Crystal record: Cu6Fe2GeS8 (P-4m2)

Cu6Fe2GeS8 was modelled from Cu6Fe2SnS8 (P-4m2) by replacing Sn by Ge.

How was it computed?
We optimised the atoms and lattice with plane-wave r2SCAN in VASP, keeping the symmetry. For comparison we relaxed it with PBEsol (VASP) and the machine-learned potential MACE-MPA-0.

Computing times, on virtual CPUs of a shared Intel Xeon server
Method | k-points | One run
r2SCAN (VASP) | 4×4×6 | not given
r2SCAN (GPAW) | 4×4×6 | 9.8 min on 8 CPUs
PBEsol (VASP) | 4×4×6 | not given
MACE-MPA-0 | n/a | under 1 s on 1 CPU
PBEsol+DMFT (w2dynamics) | 6×6×6 | not given
One run is the wall time to compute the 17-atom cell from scratch, at fixed geometry with those k-points, plus any analysis of its bands, orbitals and charges, which differs between methods. DMFT's k-points and times are for primitive cells, which can have fewer atoms, and one run covers its bands and all the iterations of its loop.

r2SCAN tends to overstate a metal's moments. The formation energy's elemental references include the S8 molecule. The density of states is a broadened average over interpolated bands, and can be 20% or more from the value at the Fermi level itself. Bulk Cu6Fe2GeS8 was computed with parallel spins. At its relaxed geometry under PBEsol, one antiparallel start ends about 295 meV per magnetic atom lower, so the moment, gap and stability given are not the ground state's. That test may not hold for r2SCAN, which finds much larger moments.

What does the calculation predict?
Property | r2SCAN | PBEsol | MACE-MPA-0
Formation energy (eV/atom) | −0.434 | −0.352 | −0.333
Spin moment per atom (μB) | 0.42 | 0.30 | n/a
Volume per atom (Å³) | 17.37 | 16.62 | 17.55
Bulk modulus (GPa) | n/a | n/a | 69
Density of states within 0.4 eV of E_F (states/eV per atom) | 0.41 | 0.46 | n/a

It has no band gap in r2SCAN, and the states at the Fermi level are mainly Cu d, Fe d and S p. The hybrid HSE06 in the program VASP has no result, as it failed a test of convergence. Dynamical mean-field theory (PBEsol+DMFT in w2dynamics; U = 6.6 eV and J = 0.82 eV on Fe d; a static U of 3 eV on S p) describes the paramagnet at 600 K. Such results depend on U and J, and some true Mott insulators stay metals. The paramagnet is a bad metal, in which d electrons of Fe scatter too strongly to form quasiparticles, so it has no mass enhancement. It has unscreened d moments of up to 2.8 μB.

What is known of its stability?
At 0 K, MACE-MPA-0 finds no imaginary vibration in a supercell of 34 atoms.

Where are the atoms?
Tetragonal, P-4m2 (No. 115), with a = 7.475 Å, c = 5.287 Å
S 4j (0, 0.252, 0.246), 4k (1/2, 0.251, 0.258)
Fe 1a (0, 0, 0), 1d (0, 0, 1/2)
Cu 2g (1/2, 0, 0.499), 4h (0.256, 0.256, 0)
Ge 1c (1/2, 1/2, 1/2)